Relaxed structures from a DFT study of interstitial Mo in SnO2 (P42/mnm)

They can include metastable forms and reference structures, such as a clean host or a free molecule. Learned potentials proposed many of the starting structures, and made any amorphous part.

A periodic cell (MoO48Sn24, charge +5, atomic moments summing to 0.9 μB), relaxed in r2SCAN:
73
Lattice="9.5187 0 0 0 9.5187 0 0 0 9.6027" pbc="T T T"
O 3.109 3.273 0.013
O 1.537 6.117 0.014
O 3.169 8.055 0.006
Sn 4.616 9.452 0.029
Sn 0.18 4.668 0.06
Sn 4.5 4.699 0.054
O 8.009 8.099 0.065
Sn 0.083 9.391 0.084
O 8.576 0.939 1.543
O 5.602 3.754 1.523
O 8.57 5.589 1.521
O 5.616 8.446 1.543
O 3.871 0.909 1.626
Sn 2.334 2.261 1.639
Sn 7.081 2.341 1.612
O 0.814 3.654 1.649
O 3.86 5.707 1.646
Sn 7.108 7.035 1.608
Sn 2.349 7.096 1.647
O 0.841 8.469 1.675
O 1.429 1.314 3.2
O 6.224 1.351 3.199
O 3.244 3.263 3.199
O 7.938 3.314 3.198
Sn 4.742 4.66 3.202
Sn 9.446 4.708 3.199
O 1.435 6.093 3.2
O 6.249 6.055 3.197
O 3.265 8.044 3.2
O 7.977 8.011 3.198
Sn 4.783 9.408 3.202
Sn 9.396 9.492 3.199
O 0.813 3.653 4.75
O 0.842 8.468 4.72
O 3.871 0.91 4.776
Sn 2.335 2.263 4.76
Sn 7.082 2.341 4.785
O 3.86 5.708 4.756
Sn 7.106 7.035 4.787
Sn 2.35 7.095 4.754
O 8.576 0.94 4.854
O 5.604 3.755 4.877
O 8.568 5.588 4.875
O 5.616 8.446 4.859
Sn 0.176 4.669 6.336
Sn 4.503 4.699 6.346
O 8.01 8.098 6.331
Sn 0.084 9.391 6.309
O 1.436 1.344 6.401
O 3.111 3.273 6.386
O 1.534 6.118 6.385
O 3.169 8.055 6.394
Sn 4.616 9.452 6.374
O 6.221 1.324 6.455
O 7.869 3.308 6.606
O 6.299 6.024 6.595
O 8.55 0.809 7.998
O 3.821 0.915 8.003
Mo 7.143 1.881 8
Sn 2.323 2.267 8.001
O 5.464 3.589 8.002
O 0.828 3.7 7.999
Sn 7.085 4.696 8.002
O 3.815 5.658 8.001
O 8.737 5.759 8
Sn 2.34 7.109 8.001
Sn 7.154 7.496 8
O 0.789 8.47 7.998
O 5.535 8.584 8.002
O 7.87 3.308 9.394
O 6.298 6.025 9.406
O 6.224 1.32 9.545
O 1.434 1.345 9.599

A periodic cell (MoO96Sn48, charge +4, atomic moments summing to 1.8 μB), relaxed in r2SCAN:
145
Lattice="-9.5187 -9.5187 0 9.5187 -9.5187 0 0 -9.5187 9.6027" pbc="T T T"
O 1.446 -17.571 0
O 3.264 -15.708 0.006
O 1.52 -12.806 0.011
O -6.238 -10.969 0.002
O 3.278 -10.951 0
Sn -9.475 -9.547 0.032
Sn -4.808 -9.494 0.021
Sn 0.039 -9.496 0.017
Sn 4.72 -9.547 0.005
O 6.256 -8.091 0.013
O 3.23 -6.229 0.011
O 1.479 -3.324 0.005
Sn 0.214 -14.296 0.078
O -1.448 -10.942 0.083
Sn 4.539 -4.74 0.06
O -3.859 -15.177 1.541
O -0.919 -18.049 1.565
Sn 2.407 -16.68 1.613
Sn -2.383 -16.612 1.64
O -0.903 -13.385 1.562
O 3.848 -13.338 1.599
Sn -7.17 -11.879 1.612
Sn -2.358 -11.933 1.634
Sn 2.404 -11.871 1.625
Sn 7.142 -11.899 1.581
O -3.852 -10.523 1.56
O 5.686 -10.45 1.59
O -8.613 -10.44 1.629
O 0.916 -10.449 1.61
O -5.67 -8.601 1.625
O -0.914 -8.572 1.597
O 3.862 -8.578 1.599
Sn 2.355 -7.169 1.622
Sn -2.385 -7.141 1.579
O -3.845 -5.699 1.583
O 0.91 -5.702 1.595
O -0.92 -3.823 1.58
O 0.926 -15.256 1.667
O -5.675 -13.294 1.651
O -1.467 -20.489 3.191
Sn -0.03 -19.018 3.204
O -3.292 -17.584 3.205
O 1.456 -17.603 3.188
O -6.212 -15.734 3.188
O -1.482 -15.691 3.21
O 3.311 -15.735 3.212
Sn -4.754 -14.294 3.227
Sn -0.003 -14.263 3.239
Sn 4.766 -14.292 3.172
O -3.275 -12.866 3.194
O 6.242 -12.861 3.202
O -8.071 -12.825 3.209
O 1.455 -12.822 3.193
O -6.216 -10.957 3.187
O -1.466 -10.971 3.211
O 3.309 -10.954 3.211
Sn -4.732 -9.544 3.2
Sn -0.029 -9.501 3.195
Sn 4.791 -9.537 3.197
O -3.295 -8.073 3.189
O 1.457 -8.086 3.21
O -1.488 -6.179 3.194
Sn -0.01 -4.749 3.165
O 0.913 -5.743 4.743
O -0.915 -22.913 4.843
O 0.915 -19.967 4.788
O -0.914 -18.088 4.801
O 3.859 -18.101 4.797
Sn -2.383 -16.656 4.821
Sn 2.358 -16.688 4.777
Sn 7.123 -16.626 4.761
O -3.845 -15.217 4.816
O 0.914 -15.219 4.808
O -5.673 -13.34 4.801
O -0.918 -13.342 4.822
O 3.85 -13.291 4.752
Sn -7.117 -11.873 4.775
Sn -2.38 -11.905 4.817
Sn 2.356 -11.877 4.789
Sn 7.157 -11.935 4.767
O -3.843 -10.467 4.801
O 5.667 -10.52 4.838
O 0.909 -10.442 4.769
O 3.85 -8.597 4.773
O -0.912 -8.529 4.83
Sn 2.402 -7.162 4.787
O 5.662 -15.176 4.853
Sn 0.202 -23.812 6.33
O -1.447 -20.46 6.313
Sn 4.55 -14.261 6.341
O 1.515 -22.327 6.388
O 3.279 -20.47 6.399
Sn 4.728 -19.067 6.388
Sn -4.808 -19.01 6.377
Sn 0.039 -19.014 6.381
O -3.308 -17.615 6.401
O 1.475 -17.605 6.402
O 6.265 -17.641 6.361
O -6.254 -15.711 6.392
O -1.457 -15.749 6.418
O 3.233 -15.746 6.387
Sn -4.762 -14.271 6.408
Sn -0.002 -14.289 6.412
O -3.303 -12.817 6.412
O 1.479 -12.84 6.394
O 3.282 -10.967 6.399
O -1.461 -10.941 6.402
Sn 0.038 -9.553 6.364
O 1.444 -8.057 6.401
O 7.951 -15.625 6.554
O 6.34 -12.978 6.608
O 0.918 -24.732 8
Sn -2.375 -23.854 8.025
O 3.832 -22.86 8.001
O -0.763 -22.727 8.004
Sn 2.405 -21.393 8
Sn -2.302 -20.993 7.999
O 0.873 -20.011 8
O -3.935 -19.942 8
O 5.703 -19.919 8.002
O -0.986 -18.211 8
O -5.699 -18.111 8.001
O 3.877 -18.072 7.998
O 8.628 -18.123 7.997
Mo 7.086 -17.066 8.002
Sn -7.12 -16.672 8.001
Sn -2.399 -16.67 8.001
Sn 2.354 -16.682 8
O 5.467 -15.37 7.997
O -3.864 -15.224 8.001
O 0.923 -15.219 8.002
O -0.903 -13.335 8.002
O 3.82 -13.331 8
Sn -2.371 -11.895 8.001
Sn 2.343 -11.876 8.001
O 0.916 -10.426 8.001
O -3.187 -22.491 9.408
O -1.532 -25.131 9.48
O 8.059 -20.452 9.596
O -3.309 -17.616 9.6
O 1.477 -17.607 9.598
O -1.458 -15.75 9.585
Sn -4.76 -14.27 9.594
Sn -0.004 -14.29 9.592
O -3.302 -12.814 9.592

A periodic cell (MoO96Sn48, charge +2, atomic moments summing to 1.9 μB), relaxed in r2SCAN:
145
Lattice="-9.5187 -9.5187 0 9.5187 -9.5187 0 0 -9.5187 9.6027" pbc="T T T"
O 3.319 -11.01 0.015
Sn 0.012 -9.532 0.008
Sn 4.765 -9.543 0.004
O 1.47 -8.076 0.011
O -1.458 -6.185 0.008
O 3.308 -6.204 0.005
O -3.276 -3.332 0.004
O -6.341 -10.746 0.156
O -0.963 -18.131 1.6
Sn -2.399 -16.662 1.6
Sn 2.555 -16.174 1.601
O -3.838 -15.217 1.601
O 0.868 -15.171 1.601
O 3.784 -13.478 1.6
O -0.903 -13.384 1.601
O -5.621 -13.344 1.601
Sn -7.17 -12.095 1.601
Sn -2.318 -11.96 1.601
Sn 2.374 -11.934 1.601
Sn 7.131 -11.926 1.601
O -3.777 -10.568 1.601
O -8.733 -10.505 1.601
O 0.92 -10.481 1.601
O 5.687 -10.474 1.6
Mo -7.149 -9.204 1.601
O -0.898 -8.592 1.601
O 3.855 -8.601 1.601
O -5.248 -8.526 1.599
Sn -2.348 -7.135 1.601
Sn 2.395 -7.15 1.601
O -3.882 -5.747 1.601
O 0.966 -5.645 1.601
O -0.874 -3.8 1.601
O -6.342 -10.746 3.045
O -1.518 -20.529 3.22
O 1.441 -17.786 3.242
O -3.288 -17.611 3.209
O -1.461 -15.751 3.206
O -6.21 -15.723 3.196
Sn -4.734 -14.301 3.21
Sn -0.02 -14.287 3.231
Sn 4.818 -14.263 3.237
O -3.262 -12.873 3.208
O 1.471 -12.869 3.21
O 6.242 -12.85 3.197
O -8.041 -12.835 3.239
O -1.453 -10.986 3.211
O 3.319 -11.011 3.187
Sn -4.534 -9.573 3.238
Sn 0.011 -9.532 3.193
Sn 4.765 -9.544 3.197
O -3.174 -8.092 3.231
O 1.469 -8.076 3.189
O -1.458 -6.186 3.193
Sn 0 -4.773 3.209
Sn -0.186 -19.051 3.276
O 3.32 -15.656 3.356
O -0.899 -22.879 4.81
Sn 2.372 -21.374 4.814
O 0.852 -20.016 4.81
O 3.898 -18.139 4.758
Sn -2.403 -16.654 4.813
Sn 2.381 -16.744 4.829
O 0.92 -15.285 4.786
O -3.859 -15.218 4.812
O 5.707 -15.208 4.824
O -0.887 -13.373 4.826
O -5.664 -13.287 4.762
O 3.884 -13.314 4.818
Sn -2.344 -11.949 4.805
Sn 2.392 -11.911 4.797
Sn 7.125 -11.942 4.835
O -3.831 -10.53 4.846
O 0.93 -10.475 4.781
O 5.679 -10.475 4.807
O -0.89 -8.589 4.795
O 3.85 -8.602 4.788
Sn 2.391 -7.159 4.785
Sn -2.333 -7.119 4.821
O 0.932 -5.713 4.791
O -0.964 -18.111 4.875
Sn 0.047 -23.828 6.398
O 1.497 -22.372 6.401
O -1.459 -20.514 6.411
O 3.284 -20.458 6.395
Sn 0.002 -19.072 6.437
Sn -4.751 -19.034 6.388
Sn 4.767 -19.035 6.415
O -3.3 -17.587 6.419
O 1.484 -17.644 6.422
O 6.217 -17.586 6.385
O -6.225 -15.748 6.394
O -1.441 -15.725 6.386
O 3.293 -15.748 6.41
O 8.078 -15.727 6.418
Sn -4.785 -14.281 6.392
Sn 0.047 -14.308 6.407
Sn 4.734 -14.282 6.412
O -3.291 -12.871 6.384
O 1.498 -12.854 6.403
O 6.228 -12.872 6.42
O -1.459 -10.995 6.393
O 3.284 -10.939 6.41
Sn 0.003 -9.553 6.367
O 1.485 -8.126 6.383
O 8.553 -18.113 7.929
O 0.921 -24.803 8.018
O -0.887 -22.893 7.978
O 3.883 -22.833 7.986
Sn -2.344 -21.468 7.998
Sn 2.392 -21.43 8.007
O -3.832 -20.049 7.957
O 0.93 -19.995 8.023
O 5.679 -19.993 7.997
O -5.619 -18.139 8.046
O -0.89 -18.107 8.009
O 3.85 -18.121 8.015
Sn -7.136 -16.743 7.975
Sn 2.391 -16.677 8.018
Sn 7.115 -16.655 7.991
Sn -2.332 -16.637 7.982
O -3.812 -15.209 7.979
O 0.931 -15.232 8.013
O 5.66 -15.218 7.991
O -0.899 -13.36 7.994
O 3.854 -13.287 8.042
Sn -2.392 -11.94 7.969
Sn 2.372 -11.854 7.99
O 0.852 -10.497 7.994
O -6.196 -15.657 9.45
Sn 9.333 -19.051 9.528
O -1.461 -25.27 9.597
Sn -0.02 -23.805 9.574
O -3.262 -22.39 9.596
O 1.471 -22.388 9.594
O -1.454 -20.504 9.593
O 8.001 -20.529 9.584
Sn -4.532 -19.092 9.565
O -8.077 -17.786 9.561
O -3.172 -17.611 9.573
O 6.229 -17.61 9.595
Sn -4.7 -14.263 9.567
Sn 0 -14.29 9.595
Sn 4.785 -14.301 9.594
O 1.477 -12.834 9.565

A periodic cell (MoO96Sn48, charge +6), relaxed in r2SCAN:
145
Lattice="-9.5187 -9.5187 0 9.5187 -9.5187 0 0 -9.5187 9.6027" pbc="T T T"
Sn -0.001 -19.025 0.016
O 1.439 -17.551 0.022
O -1.45 -15.667 0.042
O -6.233 -10.948 0.002
O 8.058 -10.94 0.025
O -3.304 -8.067 0
O 1.471 -8.135 0.038
O -1.463 -6.184 0.01
Sn 0.008 -4.751 0.035
O -3.291 -3.308 0.007
O 1.459 -3.301 0.027
O 1.453 -12.801 0.059
O -1.431 -11.064 0.067
Sn -2.481 -16.714 1.513
Sn -2.604 -11.914 1.531
Sn 2.591 -11.891 1.535
O -0.937 -8.577 1.513
O -0.943 -18.04 1.601
Sn 2.483 -16.704 1.573
O -3.801 -15.178 1.613
O 0.912 -15.2 1.595
O 3.898 -13.377 1.591
O -5.628 -13.309 1.587
Sn -7.14 -11.87 1.612
Sn 7.142 -11.899 1.608
O -8.568 -10.354 1.637
O -3.891 -10.427 1.573
O 5.655 -10.448 1.593
O -5.669 -8.611 1.621
O 3.871 -8.573 1.6
Sn -2.413 -7.114 1.585
Sn 2.423 -7.109 1.579
O -3.867 -5.717 1.602
O 0.931 -5.708 1.606
O -0.919 -3.833 1.62
O 0.806 -10.612 1.806
O -0.762 -13.367 1.866
O -1.491 -20.448 3.199
Sn -0.049 -19 3.199
O -3.273 -17.536 3.2
O 1.242 -17.249 3.199
O -6.2 -15.727 3.199
O -1.352 -15.731 3.199
O 3.261 -15.688 3.2
Mo 0.158 -14.85 3.2
Sn -4.8 -14.282 3.2
Sn 4.805 -14.293 3.2
O 1.633 -13.06 3.202
O -8.036 -12.822 3.2
O -3.288 -12.844 3.199
O 6.221 -12.827 3.2
Sn 0.007 -11.954 3.201
O -6.196 -10.959 3.2
O 3.302 -10.973 3.2
O -1.619 -10.851 3.2
Sn -4.746 -9.523 3.2
Sn 4.787 -9.497 3.2
Sn -0.07 -9.098 3.199
O -3.251 -8.116 3.2
O 1.557 -8.046 3.2
O -1.394 -6.305 3.199
Sn 0.019 -4.758 3.2
O -0.762 -13.368 4.535
O 0.806 -10.611 4.596
Sn 2.379 -21.388 4.787
O 0.951 -19.872 4.761
O -5.647 -18.091 4.8
O 3.849 -18.129 4.778
O -0.942 -18.04 4.798
Sn 2.483 -16.704 4.826
Sn -7.095 -16.627 4.82
Sn 7.107 -16.633 4.814
O -3.8 -15.178 4.786
O 0.909 -15.202 4.805
O 5.653 -15.235 4.798
O 3.898 -13.378 4.809
O 8.599 -13.351 4.779
O -5.629 -13.309 4.812
Sn 7.142 -11.899 4.791
O -3.892 -10.427 4.826
O 5.655 -10.449 4.806
O 0.931 -5.708 4.793
Sn -2.481 -16.713 4.886
Sn -2.606 -11.914 4.868
Sn 2.592 -11.892 4.865
O -0.936 -8.576 4.885
O 1.454 -12.803 6.341
O -1.431 -11.064 6.331
Sn 0.008 -23.788 6.363
O 1.459 -22.337 6.372
O -1.461 -20.459 6.374
O 3.285 -20.466 6.397
Sn -4.755 -19.023 6.418
Sn -0.001 -19.025 6.381
Sn 4.734 -19.011 6.432
O 1.438 -17.55 6.377
O 6.214 -17.584 6.399
O -6.228 -15.73 6.423
O -1.452 -15.665 6.357
O 3.276 -15.702 6.402
O 8.056 -15.702 6.389
Sn -4.787 -14.292 6.416
Sn 4.795 -14.295 6.424
O 6.227 -12.826 6.392
Sn -0.013 -9.555 6.431
O 1.472 -8.135 6.36
O -3.307 -17.585 6.474
Sn -0.026 -14.205 6.471
O -3.261 -12.905 6.456
O 3.273 -10.917 6.452
O 0.907 -24.709 7.997
O 3.832 -22.863 8.014
O -0.905 -22.819 7.969
Sn -2.374 -21.391 7.96
Sn 2.368 -21.428 7.965
O -3.837 -19.967 8.013
O 0.894 -19.993 7.998
O 5.682 -19.967 7.989
O -5.701 -18.092 7.997
O -0.917 -18.108 7.995
O 3.817 -18.092 8.006
O 8.603 -18.108 8.004
Sn -7.176 -16.666 7.996
Sn 2.343 -16.666 8.006
Sn -2.35 -16.633 8.029
Sn 7.17 -16.633 7.972
O -3.834 -15.22 7.988
O 0.906 -15.192 8.004
O 5.687 -15.218 8.014
O -0.905 -13.3 8.034
O 3.833 -13.345 7.988
Sn -2.374 -11.871 8.042
Sn 2.369 -11.911 8.038
O 0.895 -10.475 8.002
Sn -0.024 -23.724 9.531
O -3.261 -22.423 9.547
O 6.212 -17.585 9.527
O 3.274 -25.219 9.6
O 3.272 -20.434 9.551
Sn -0.015 -19.073 9.568
Sn -4.784 -19.012 9.57
Sn 4.764 -19.024 9.584
O 3.29 -15.731 9.579
Sn -4.724 -14.295 9.578
Sn 4.732 -14.292 9.587

A periodic cell (MoO96Sn48, charge +3, atomic moments summing to 2.8 μB), relaxed in r2SCAN:
145
Lattice="-9.5187 -9.5187 0 9.5187 -9.5187 0 0 -9.5187 9.6027" pbc="T T T"
O 1.258 -17.351 0.002
O -1.424 -15.769 0
Sn -0.017 -14.262 0
Sn 4.769 -14.254 0
O -3.339 -12.787 0
O 1.434 -12.816 0
O 6.208 -12.822 0
O 3.312 -10.992 0
O -1.54 -10.918 0
Sn -4.387 -9.607 0
Mo -7.14 -9.518 0
Sn -0.01 -9.502 0
Sn 4.764 -9.534 0
Sn 9.145 -9.43 0
O 6.294 -8.118 0
O -3.281 -7.995 0
O 1.443 -8.044 0
O -6.207 -6.206 0
O -1.452 -6.214 0
O 3.322 -6.221 0
Sn -0.013 -4.781 0
Sn 4.774 -4.776 0
O 1.446 -3.312 0
O -1.481 -1.523 0
O -8.473 -10.345 1.445
O -5.809 -8.692 1.445
Sn -2.406 -16.622 1.619
O -3.818 -15.186 1.597
O 0.915 -15.126 1.623
O -5.677 -13.428 1.622
O -0.944 -13.369 1.596
O 3.807 -13.38 1.606
Sn -2.357 -11.933 1.619
Sn 2.365 -11.897 1.594
Sn 7.115 -11.934 1.619
O 0.909 -10.441 1.589
O 5.704 -10.445 1.6
O -0.949 -8.591 1.601
O 3.846 -8.596 1.59
Sn -2.359 -7.101 1.62
Sn 2.39 -7.139 1.595
O -3.833 -5.671 1.599
O 0.948 -5.657 1.606
O -0.929 -3.847 1.599
O -0.965 -18.105 1.682
Sn 2.378 -16.482 1.651
Sn -7.139 -12.072 1.65
O -3.798 -10.45 1.682
O -1.393 -20.504 3.168
Sn 0.038 -19.031 3.223
O -3.334 -17.567 3.203
O 1.479 -17.566 3.164
O -6.195 -15.752 3.204
O -1.458 -15.736 3.213
O 3.355 -15.748 3.238
Sn -4.733 -14.304 3.226
Sn -0.03 -14.252 3.226
Sn 4.774 -14.256 3.206
O -8.117 -12.807 3.237
O -3.305 -12.819 3.213
O 1.432 -12.803 3.204
O 6.211 -12.803 3.22
O -6.241 -10.989 3.163
O -1.43 -10.988 3.203
O 3.311 -10.98 3.187
Sn -4.8 -9.524 3.223
Sn 0 -9.514 3.189
Sn 4.755 -9.523 3.189
O -3.369 -8.051 3.168
O 1.444 -8.056 3.188
O -1.455 -6.233 3.221
Sn -0.017 -4.78 3.206
Sn -2.365 -21.39 4.799
Sn 2.388 -21.413 4.824
O -3.833 -19.949 4.8
O 0.96 -19.933 4.8
O -0.93 -18.125 4.803
O 3.796 -18.14 4.8
Sn -2.398 -16.684 4.804
Sn 2.367 -16.661 4.824
O -8.591 -15.199 4.807
O -3.819 -15.203 4.819
O 0.927 -15.199 4.795
O 5.7 -15.203 4.783
O -5.69 -13.356 4.795
O -0.944 -13.352 4.819
O 3.829 -13.356 4.807
O 8.575 -13.352 4.784
Sn -2.365 -11.871 4.804
Sn 2.389 -11.894 4.778
O -3.833 -10.43 4.803
O 0.96 -10.415 4.803
O -0.93 -8.607 4.8
O 3.795 -8.622 4.803
Sn -2.397 -7.166 4.799
Sn 2.367 -7.143 4.779
Sn -0.03 -23.771 6.376
O 1.432 -22.322 6.399
O -1.43 -20.507 6.399
O 3.311 -20.499 6.415
Sn -4.8 -19.043 6.379
Sn 0 -19.033 6.414
Sn 4.755 -19.041 6.414
O -3.369 -17.57 6.435
O 1.444 -17.575 6.415
O 6.186 -17.568 6.4
O -1.455 -15.751 6.382
O 3.324 -15.752 6.399
O -6.165 -15.748 6.365
O 8.061 -15.736 6.389
Sn -4.745 -14.256 6.397
Sn -0.018 -14.299 6.397
Sn 4.786 -14.304 6.376
O -3.308 -12.803 6.383
O 1.402 -12.807 6.365
O 6.214 -12.82 6.389
O -1.393 -10.986 6.435
O 3.278 -10.99 6.439
Sn 0.038 -9.512 6.38
O 1.479 -8.047 6.44
O -3.797 -19.969 7.92
O 8.554 -18.105 7.921
O 0.915 -24.646 7.98
O -0.944 -22.888 8.006
O 3.807 -22.898 7.997
Sn -2.357 -21.452 7.984
Sn 2.365 -21.416 8.008
O 0.909 -19.959 8.013
O 5.704 -19.964 8.002
O -0.948 -18.11 8.002
O 3.846 -18.115 8.013
Sn 2.39 -16.658 8.008
Sn -2.359 -16.62 7.983
Sn 7.113 -16.622 7.984
Sn -7.141 -16.483 7.952
O -3.833 -15.189 8.003
O 0.948 -15.176 7.997
O 5.701 -15.186 8.006
O -0.929 -13.366 8.004
O 3.842 -13.429 7.98
Sn 2.38 -12.073 7.952
Sn -2.404 -11.934 7.983
O -5.808 -18.211 8.158
O 1.047 -10.345 8.157
O -6.019 -20.723 9.601

A periodic cell (MoO96Sn48, charge +5, atomic moments summing to 0.9 μB), relaxed in r2SCAN:
145
Lattice="-9.5187 -9.5187 0 9.5187 -9.5187 0 0 -9.5187 9.6027" pbc="T T T"
O 1.449 -17.56 0.024
O -1.426 -15.82 0.042
Sn -4.758 -14.271 0.006
Sn -0.009 -14.3 0.012
O -3.306 -12.81 0.017
O 3.308 -10.987 0.008
O -6.237 -10.935 0.001
O -1.454 -10.944 0.004
O 6.344 -12.811 0.238
O -1.58 -6.026 0.203
O -1.18 -18.493 1.6
Sn -2.443 -16.697 1.6
Sn 2.386 -16.647 1.6
O -3.866 -15.228 1.6
O 0.944 -15.202 1.6
O -5.675 -13.34 1.6
O -0.911 -13.35 1.6
O 3.82 -13.339 1.6
Sn -7.092 -11.875 1.6
Sn -2.367 -11.889 1.6
Sn 2.331 -11.885 1.6
Mo 7.294 -11.241 1.601
O -8.619 -10.468 1.6
O 0.925 -10.438 1.6
O 5.682 -10.364 1.6
O -3.78 -10.347 1.6
O -0.844 -8.603 1.6
O 3.831 -8.611 1.6
O -5.64 -8.538 1.6
Sn -2.448 -7.507 1.6
Sn 2.403 -7.153 1.6
O -3.976 -5.774 1.6
O 0.938 -5.695 1.6
Sn -2.363 -4.631 1.6
O -0.678 -3.628 1.601
O 6.344 -12.81 2.962
O -1.579 -6.026 2.997
Sn 0.087 -19.009 3.232
O -3.337 -17.617 3.213
O 1.449 -17.561 3.176
O -1.425 -15.82 3.158
O -6.245 -15.714 3.21
O 3.258 -15.745 3.224
Sn -4.758 -14.271 3.194
Sn -0.008 -14.3 3.189
O 1.485 -12.851 3.212
O -7.988 -12.793 3.214
O -3.306 -12.81 3.183
O 3.309 -10.987 3.192
O -6.236 -10.936 3.199
O -1.454 -10.944 3.196
Sn -4.791 -9.53 3.216
Sn 0.034 -9.535 3.219
O 1.472 -8.067 3.203
O -1.48 -20.479 3.255
Sn 4.547 -14.242 3.265
Sn 4.673 -9.476 3.254
O -3.321 -8.063 3.277
Sn 0.217 -4.76 3.258
O 5.7 -15.109 4.739
O 8.598 -13.371 4.744
Sn 2.417 -21.39 4.827
O 0.908 -19.977 4.813
O -0.937 -18.126 4.782
O 3.828 -18.106 4.804
Sn -7.13 -16.67 4.815
Sn -2.382 -16.658 4.785
Sn 2.351 -16.676 4.828
Sn 7.12 -16.608 4.829
O -3.832 -15.213 4.78
O 0.906 -15.216 4.799
O -0.932 -13.355 4.776
O -5.671 -13.34 4.795
Sn -2.378 -11.896 4.772
Sn 2.344 -11.873 4.813
O -3.843 -10.457 4.795
O 5.674 -10.501 4.765
O 0.9 -10.434 4.823
O -0.92 -8.514 4.761
O -5.688 -18.111 4.851
O 3.856 -13.275 4.855
Sn 7.111 -11.96 4.856
O 0.901 -5.732 4.851
Sn -0.012 -23.774 6.431
O 1.449 -22.338 6.39
O -1.475 -20.497 6.403
O 3.304 -20.47 6.417
Sn -4.734 -19.049 6.415
Sn -0.042 -19.017 6.408
Sn 4.785 -19.05 6.387
O -3.303 -17.57 6.399
O 1.435 -17.592 6.407
O 6.215 -17.57 6.403
O -6.214 -15.727 6.413
O -1.482 -15.694 6.401
O 3.304 -15.728 6.39
O 8.036 -15.694 6.402
Sn -4.759 -14.293 6.365
Sn -0.012 -14.255 6.372
Sn 4.759 -14.294 6.438
O -3.291 -12.862 6.377
O 6.228 -12.862 6.426
O 1.449 -12.82 6.413
O -1.474 -10.979 6.399
O 3.303 -10.95 6.385
Sn -0.042 -9.499 6.395
O 1.435 -8.073 6.397
O 3.855 -22.794 7.947
Sn -2.407 -11.96 7.946
O 0.907 -24.734 8.004
O -0.932 -22.874 8.027
Sn -2.378 -21.414 8.031
Sn 2.344 -21.391 7.99
O -3.843 -19.975 8.008
O 0.9 -19.953 7.98
O 5.675 -20.018 8.038
O -5.691 -18.106 8
O 3.831 -18.111 7.952
O 8.582 -18.126 8.02
O -0.921 -18.033 8.042
Sn -7.168 -16.675 7.975
Sn 2.389 -16.671 7.988
Sn 7.136 -16.659 8.018
Sn -2.399 -16.607 7.974
O 0.901 -15.252 7.952
O 5.686 -15.213 8.023
O 3.848 -13.34 8.007
Sn 2.417 -11.871 7.976
O 0.907 -10.459 7.99
O -3.819 -15.109 8.063
O -0.921 -13.372 8.059
Sn 4.548 -23.76 9.537
Sn 4.673 -18.995 9.548
O -3.321 -17.582 9.526
Sn 0.217 -14.279 9.545
O -1.478 -10.963 9.548
O 3.258 -25.263 9.579
O 1.485 -22.369 9.591
Sn 0.034 -19.054 9.583
Sn -9.432 -19.009 9.571
Sn -4.79 -19.049 9.587
O 1.472 -17.586 9.6
O 6.182 -17.617 9.59
O 3.274 -15.714 9.593
O 1.531 -12.794 9.588

A periodic cell (MoO48Sn24, charge +4, atomic moments summing to 1.9 μB), relaxed in r2SCAN:
73
Lattice="9.5187 0 0 0 9.5187 0 0 0 9.6027" pbc="T T T"
O 8.102 3.296 0.03
Sn 9.51 4.825 0.019
Sn 4.758 4.985 0.04
O 6.206 6.337 0.004
O 3.331 7.95 0.005
Sn 4.78 9.333 0.023
Sn 9.495 9.419 0.045
O 1.426 1.378 0.161
O 3.857 0.907 1.531
O 8.458 0.894 1.531
O 1.021 3.862 1.532
O 5.698 3.913 1.542
Sn 2.439 2.383 1.611
Sn 7.089 2.426 1.592
O 8.572 5.647 1.613
O 3.745 5.657 1.624
Sn 2.327 7.148 1.612
Sn 7.19 7.152 1.618
O 0.907 8.616 1.635
O 5.782 8.656 1.617
Sn 4.744 0.02 3.182
Sn 9.466 0.089 3.179
O 1.431 1.508 3.179
O 6.13 1.547 3.179
O 3.395 3.264 3.178
O 8.108 3.26 3.179
Sn 0.041 4.706 3.179
Sn 4.783 4.783 3.18
O 1.416 6.213 3.178
O 6.188 6.262 3.179
O 3.317 8.065 3.18
O 8.111 8.071 3.18
Sn 2.442 2.383 4.745
O 8.572 5.645 4.747
O 3.742 5.654 4.735
Sn 2.326 7.147 4.745
Sn 7.189 7.149 4.74
O 0.908 8.616 4.722
O 5.784 8.658 4.745
O 3.858 0.908 4.831
O 8.455 0.893 4.824
Sn 7.088 2.427 4.765
O 1.021 3.861 4.826
O 5.695 3.91 4.817
O 1.421 1.377 6.191
O 8.104 3.293 6.327
Sn 9.51 4.824 6.341
Sn 4.753 4.981 6.319
Sn 4.782 9.335 6.34
Sn 9.491 9.418 6.309
O 1.387 6.287 6.387
O 6.202 6.335 6.354
O 3.334 7.946 6.353
O 8.086 8.022 6.4
O 3.492 3.225 6.485
O 5.956 1.627 6.619
O 3.669 0.638 7.981
O 8.883 1.095 7.978
Sn 1.638 2.073 7.976
Mo 4.451 2.455 7.983
Sn 7.368 2.464 7.98
O 0.894 3.881 7.981
O 5.754 4.007 7.981
O 8.533 5.608 7.981
O 3.788 5.686 7.981
Sn 7.17 7.117 7.981
Sn 2.339 7.155 7.982
O 5.757 8.604 7.982
O 0.99 8.712 7.978
O 5.953 1.628 9.345
O 3.503 3.227 9.484
O 1.384 6.289 9.574
O 8.085 8.027 9.56
